Y4Ga2SnGe3 (Cm)

This crystal was derived from Y2GaGe2 (Immm) by replacing 25% of the Ge by Sn in an ordered pattern.

Method
The geometry is from r2SCAN (500 eV cutoff) under symmetry constraints. Values from the hybrid HSE06, PBEsol and the machine-learned potential MACE-MPA-0 follow a separate relaxation.

Computing times, on virtual CPUs of a shared AMD EPYC server
Method | k-points | One run
r2SCAN | 7×7×5 | 5.7 min on 1 CPU
PBEsol | 7×7×5 | 3.6 min on 1 CPU
r2SCAN (second run) | 7×7×5 | 2.9 min on 1 CPU
HSE06 | 7×7×5 | 3.1 min on 16 CPUs
HSEsol | 7×7×5 | 2.6 min on 16 CPUs
MACE-MPA-0 | n/a | under 1 s on 1 CPU
One run is the wall time to compute the 10-atom cell from scratch, at fixed geometry with those k-points, plus any analysis of its bands, orbitals and charges, which differs between methods.

HSE06 tends to make a metal's bands too wide and its moments too large, so a GGA is often nearer to measurement. The density of states is a broadened average over interpolated bands, and can be 20% or more from the value at the Fermi level itself.

Structure
The crystal is monoclinic (Cm). Its primitive cell in POSCAR format:
Y4Ga2SnGe3
1.0
-2.0473 3.1691 -4.3372
2.0473 -3.1691 -4.3372
-4.1034 -6.3442 0
Ga Sn Ge Y
2 1 3 4
Direct
0.7345 0.2655 0.7603
0.2508 0.7492 0.2551
0.1342 0.8658 0.8472
0.6555 0.3445 0.3563
0.3553 0.6447 0.6399
0.8575 0.1425 0.1492
0.7187 0.7115 0.0055
0.2262 0.2212 0.4905
0.2885 0.2813 0.0055
0.7788 0.7738 0.4905

Properties
Property | r2SCAN | HSE06 | PBEsol | MACE-MPA-0
Formation energy (eV/atom) | −0.766 | −0.777 | −0.761 | −0.703
Volume per atom (Å³) | 22.55 | 22.51 | 21.84 | 22.96
Bulk modulus (GPa) | 76 | n/a | 79 | 69
Density of states within 0.4 eV of E_F (states/eV per atom) | 0.45 | 0.39 | 0.49 | n/a
Shear modulus (GPa) | 40 | n/a | 41 | 34
Debye temperature from elasticity (K) | 300 | n/a | 303 | 276

It has no band gap in r2SCAN, and the states at the Fermi level are mainly Y d. It has none in HSE06 or HSEsol either.

Stability
At 0 K, PBEsol finds no imaginary vibration at the zone centre, though MACE-MPA-0 finds a vibration that is very soft or unstable. Its r2SCAN energy of mixing from Y2GaGe2 and Y2GaSn2 in the Immm structure is +19 meV/atom.